Relaxed structures: HfZr2N3

One point defect at a time was put into HfZr2N3: Zr vacancy (site 2 of 3); Hf vacancy; N interstitial. The perfect cell has 48 atoms. Its lattice was held, and the atoms relaxed.

HfZr2N3 (P-6m2), relaxed in r2SCAN:
{"group": "P-6m2", "cell": {"a": 3.171, "c": 16.414}, "sites": [["Hf", "2h", "1/3", "2/3", 0.1663], ["N", "2g", 0, 0, 0.0844], ["N", "2g", 0, 0, 0.2479], ["N", "2g", 0, 0, 0.4161], ["Zr", "1d", "1/3", "2/3", 0.5], ["Zr", "1e", "2/3", "1/3", 0], ["Zr", "2i", "2/3", "1/3", 0.3326]]}

A neutral Zr vacancy (site 2 of 3) in HfZr2N3 (P-6m2), 48-atom cell, relaxed in r2SCAN:
{"group": "P-6m2", "cell": {"a": 6.342, "c": 16.414}, "sites": [["Hf", "2g", 0, 0, 0.3331], ["Hf", "6n", 0.0007, 0.5003, 0.3324], ["N", "2h", "1/3", "2/3", 0.0822], ["N", "2h", "1/3", "2/3", 0.2516], ["N", "2h", "1/3", "2/3", 0.4156], ["N", "6n", 0.3312, 0.1656, 0.2529], ["N", "6n", 0.3338, 0.1669, 0.4157], ["N", "6n", 0.3498, 0.1749, 0.0869], ["Zr", "1f", "2/3", "1/3", 0.5], ["Zr", "2i", "2/3", "1/3", 0.17], ["Zr", "3j", 0.5057, 0.0115, 0], ["Zr", "3k", 0.1663, 0.3326, 0.5], ["Zr", "6n", 0.164, 0.3279, 0.1648]]}

A neutral Zr vacancy (site 2 of 3) in HfZr2N3 (P-6m2), 48-atom cell, relaxed in PBEsol:
{"group": "P-6m2", "cell": {"a": 6.301, "c": 16.279}, "sites": [["Hf", "2g", 0, 0, 0.3331], ["Hf", "6n", 0.0006, 0.5003, 0.3323], ["N", "2h", "1/3", "2/3", 0.0823], ["N", "2h", "1/3", "2/3", 0.2511], ["N", "2h", "1/3", "2/3", 0.4157], ["N", "6n", 0.3307, 0.1654, 0.2525], ["N", "6n", 0.3338, 0.1669, 0.4159], ["N", "6n", 0.3485, 0.1742, 0.0866], ["Zr", "1f", "2/3", "1/3", 0.5], ["Zr", "2i", "2/3", "1/3", 0.1699], ["Zr", "3j", 0.5052, 0.0103, 0], ["Zr", "3k", 0.1664, 0.3329, 0.5], ["Zr", "6n", 0.1644, 0.3289, 0.1646]]}

A neutral Hf vacancy in HfZr2N3 (P-6m2), 48-atom cell, relaxed in r2SCAN:
{"group": "P3m1", "cell": {"a": 6.342, "c": 16.414}, "sites": [["Hf", "1a", 0, 0, 0.749], ["Hf", "3d", 0.0011, 0.5005, 0.7482], ["Hf", "3d", 0.5057, 0.0114, 0.4171], ["N", "1b", "1/3", "2/3", 0.1679], ["N", "1b", "1/3", "2/3", 0.337], ["N", "1b", "1/3", "2/3", 0.4973], ["N", "1b", "1/3", "2/3", 0.6671], ["N", "1b", "1/3", "2/3", 0.8312], ["N", "1b", "1/3", "2/3", 0.9996], ["N", "3d", 0.3312, 0.1656, 0.1663], ["N", "3d", 0.3313, 0.1657, 0.6686], ["N", "3d", 0.3339, 0.1669, 0.8313], ["N", "3d", 0.3341, 0.167, 0.9996], ["N", "3d", 0.3519, 0.1759, 0.502], ["N", "3d", 0.352, 0.176, 0.3322], ["Zr", "1a", 0, 0, 0.0839], ["Zr", "1c", "2/3", "1/3", 0.2479], ["Zr", "1c", "2/3", "1/3", 0.5862], ["Zr", "1c", "2/3", "1/3", 0.9159], ["Zr", "3d", 0.001, 0.5005, 0.0848], ["Zr", "3d", 0.1637, 0.3275, 0.2532], ["Zr", "3d", 0.1637, 0.3275, 0.5807], ["Zr", "3d", 0.1662, 0.3325, 0.916]]}

A neutral Hf vacancy in HfZr2N3 (P-6m2), 48-atom cell, relaxed in PBEsol:
{"group": "P3m1", "cell": {"a": 6.301, "c": 16.279}, "sites": [["Hf", "1a", 0, 0, 0.749], ["Hf", "3d", 0.0009, 0.5004, 0.7483], ["Hf", "3d", 0.5052, 0.0104, 0.417], ["N", "1b", "1/3", "2/3", 0.168], ["N", "1b", "1/3", "2/3", 0.3366], ["N", "1b", "1/3", "2/3", 0.4976], ["N", "1b", "1/3", "2/3", 0.6667], ["N", "1b", "1/3", "2/3", 0.8315], ["N", "1b", "1/3", "2/3", 0.9997], ["N", "3d", 0.3307, 0.1654, 0.6683], ["N", "3d", 0.3308, 0.1654, 0.1663], ["N", "3d", 0.3338, 0.1669, 0.8317], ["N", "3d", 0.3339, 0.167, 0.9996], ["N", "3d", 0.3501, 0.1751, 0.502], ["N", "3d", 0.3502, 0.1751, 0.3321], ["Zr", "1a", 0, 0, 0.0839], ["Zr", "1c", "2/3", "1/3", 0.2477], ["Zr", "1c", "2/3", "1/3", 0.5862], ["Zr", "1c", "2/3", "1/3", 0.916], ["Zr", "3d", 0.0009, 0.5004, 0.0847], ["Zr", "3d", 0.1643, 0.3285, 0.2533], ["Zr", "3d", 0.1643, 0.3286, 0.5806], ["Zr", "3d", 0.1664, 0.3328, 0.9161]]}

A neutral N interstitial in HfZr2N3 (P-6m2), 48-atom cell, relaxed in r2SCAN:
49
Lattice="6.3419 0 0 -3.171 5.4923 0 0 0 16.4137" pbc="T T T"
Zr 3.102 1.791 1.347
Zr 1.507 4.532 1.332
Zr -0.068 1.795 1.356
Zr -1.65 4.536 1.356
N 1.482 2.679 2.72
N -0.11 5.436 2.72
N 3.142 5.476 2.698
N 4.692 2.709 2.764
Zr 4.69 0.78 3.981
Zr 3.02 3.672 3.981
Zr 1.539 0.888 4.126
Zr -0.095 3.606 4.147
N 3.173 0 5.508
N 5.087 2.149 5.504
N 1.586 2.747 5.508
N 4.405 3.331 5.504
N 3.16 5.486 5.509
Hf 3.245 1.874 6.813
Hf 1.625 4.6 6.827
Hf 0.148 1.813 6.977
Hf -1.526 4.714 6.977
N 0.026 0.015 8.233
N 3.285 0.057 8.212
N -1.513 2.788 8.165
N 1.692 2.816 8.212
Zr 1.669 0.963 9.609
Zr 4.824 0.959 9.59
Zr 0.072 3.703 9.598
Zr 3.242 3.698 9.59
N 0.049 0.028 10.98
N 3.219 0.026 10.974
N -1.534 2.776 10.971
N 1.632 2.775 10.974
Hf 0.027 1.844 12.318
Hf 3.195 1.845 12.316
Hf -1.56 4.594 12.318
Hf 1.611 4.592 12.314
N 0.001 0 13.645
N 3.173 0 13.644
N -1.583 2.748 13.643
N 1.587 2.748 13.644
Zr 1.564 0.903 15.025
Zr 4.734 0.901 15.02
Zr -0.023 3.648 15.023
Zr 3.147 3.649 15.02
N 1.544 2.721 16.392
N 4.711 2.72 16.394
N -0.043 5.469 16.392
N 3.126 5.466 16.385

A neutral N interstitial in HfZr2N3 (P-6m2), 48-atom cell, relaxed in PBEsol:
49
Lattice="6.3014 0 0 -3.1507 5.4572 0 0 0 16.2794" pbc="T T T"
Zr -0.064 1.786 1.341
Zr 3.085 1.781 1.333
Zr -1.636 4.508 1.341
Zr 1.501 4.505 1.317
N 1.474 2.666 2.692
N 4.659 2.69 2.736
N -0.104 5.401 2.692
N 3.124 5.442 2.667
Zr 4.665 0.774 3.944
Zr 3.003 3.653 3.944
Zr 1.53 0.884 4.092
Zr -0.095 3.583 4.109
N 3.153 0.001 5.459
N 5.057 2.138 5.453
N 1.577 2.73 5.459
N 4.38 3.31 5.453
N 3.143 5.453 5.459
Hf 3.229 1.864 6.76
Hf 1.614 4.57 6.773
Hf 0.146 1.799 6.922
Hf -1.519 4.685 6.922
N -1.501 2.771 8.106
N 0.026 0.015 8.179
N 3.256 0.056 8.155
N 1.677 2.792 8.155
Zr 1.653 0.955 9.536
Zr 4.789 0.95 9.513
Zr 0.069 3.678 9.522
Zr 3.217 3.672 9.513
N 0.047 0.027 10.887
N 3.197 0.024 10.881
N -1.527 2.757 10.878
N 1.619 2.756 10.881
Hf 0.025 1.832 12.216
Hf 3.174 1.833 12.216
Hf -1.552 4.563 12.216
Hf 1.599 4.562 12.215
N 0.001 0 13.538
N 3.152 0 13.538
N -1.573 2.73 13.537
N 1.576 2.73 13.538
Zr 1.554 0.897 14.903
Zr 4.704 0.896 14.901
Zr -0.023 3.625 14.902
Zr 3.128 3.626 14.901
N 1.536 2.704 16.257
N 4.682 2.703 16.258
N -0.041 5.435 16.257
N 3.107 5.432 16.251
